Crystal record: TiMnGa2 (Pmmm)

The starting structure is that of TiGa (P4/mmm), with half of the Ti replaced by Mn in one ordered arrangement.

Method
GPAW relaxed the cell in PBEsol, with GPAW's PBE PAW data sets, plane waves to 550 eV, Gaussian smearing of 0.1 eV. A copy was also relaxed with the machine-learned potential MACE-MPA-0.

Computing times, on virtual CPUs of a shared server
Method | k-points | One run
PBEsol (GPAW) | 14×10×7 | 67 s on 8 CPUs
MACE-MPA-0 | n/a | under 1 s on 1 CPU
One run is the wall time to compute the 4-atom cell from scratch, at fixed geometry with those k-points, plus any analysis of its bands, orbitals and charges, which differs between methods.

The density of states is a broadened average over interpolated bands, and can be 20% or more from the value at the Fermi level itself. The formation energy's elemental references include antiferromagnetic fcc Mn. The Fermi velocity is from interpolated bands, which at times puts it 10 to 20% too low. The spins were started parallel, and another order may lie lower.

Structure
The crystal is orthorhombic (Pmmm). Its primitive cell in fractional coordinates:
a, b, c = 2.72, 3.778, 5.499 Å; α, β, γ = 90°, 90°, 90°
Ti 0.5 0.5 0.5
Mn 0.5 0.5 0
Ga 0 0 0.7637
Ga 0 0 0.2363

Stability
At 0 K, MACE-MPA-0 finds no imaginary vibration in a supercell of 64 atoms.

Properties
Property | PBEsol | MACE-MPA-0
Formation energy (eV/atom) | −0.268 | −0.313
Spin moment per atom (μB) | 0.56 | n/a
Volume per atom (Å³) | 14.13 | 14.77
Bulk modulus (GPa) | n/a | 114
Density of states at E_F (states/eV per atom) | 0.72 | n/a
Mean Fermi velocity (10⁵ m/s) | 3.2 | n/a

It has no band gap in PBEsol, and the states at the Fermi level are mainly Mn d and Ti d.